Crystal record: Ta3Ru2 (R-3m)

This crystal was modelled from Mo3Co2 (R-3m; itself made from Mo by substitution) by replacing Co by Ru, then replacing Mo by Ta.

Method
Structure relaxed by r2SCAN in our DFT code. Also run on that structure: the hybrid HSE06 (our DFT code). Relaxed separately: PBEsol (our DFT code) and the machine-learned potential MACE-MPA-0.

Computing times, on virtual CPUs of a shared AMD EPYC server
Method | k-points | One run
r2SCAN (our DFT code) | 15×15×15 | 2.1 min on 1 CPU
r2SCAN (VASP) | 15×15×15 | not given
PBEsol (our DFT code) | 15×15×15 | 71 s on 1 CPU
MS-B86bl (VASP) | 15×15×15 | not given
HSE06 (our DFT code) | 12×12×12 | 90 s on 16 CPUs
MACE-MPA-0 | n/a | under 1 s on 1 CPU
One run is the wall time to compute the 5-atom cell from scratch, at fixed geometry with those k-points, plus any analysis of its bands, orbitals and charges, which differs between methods.

A machine-learned potential finds that this structure, once disturbed, distorts and gains at least 184 meV per atom. HSE06 tends to make a metal's bands too wide and its moments too large, so a GGA is often nearer to measurement. The density of states is a broadened average over interpolated bands, and can be 20% or more from the value at the Fermi level itself.

Structure
data_Ta3Ru2
_symmetry_space_group_name_H-M 'R-3m'
_symmetry_Int_Tables_number 166
_cell_length_a 2.98
_cell_length_b 2.98
_cell_length_c 32.801
_cell_angle_alpha 90
_cell_angle_beta 90
_cell_angle_gamma 120
loop_
_atom_site_label
_atom_site_fract_x
_atom_site_fract_y
_atom_site_fract_z
Ru1 0 0 0.2989
Ta1 0 0 0.0941
Ta2 0 0 0.5

Properties
Method | Formation energy (eV/atom) | Volume per atom (Å³) | Density of states at E_F (states/eV per atom) | Highest phonon at Γ (cm⁻¹)
r2SCAN | 0.141 | 16.81 | 0.88 | n/a
HSE06 | n/a | n/a | 0.65 | n/a
PBEsol | 0.186 | 16.45 | 0.99 | 209
MACE-MPA-0 | 0.157 | 16.76 | n/a | 140

It has no band gap in r2SCAN, and the states at the Fermi level are mainly Ru d and Ta d. It has none in HSE06 either.

Stability
At 0 K, MACE-MPA-0 finds it unstable against strain. In r2SCAN it is unstable against its elements.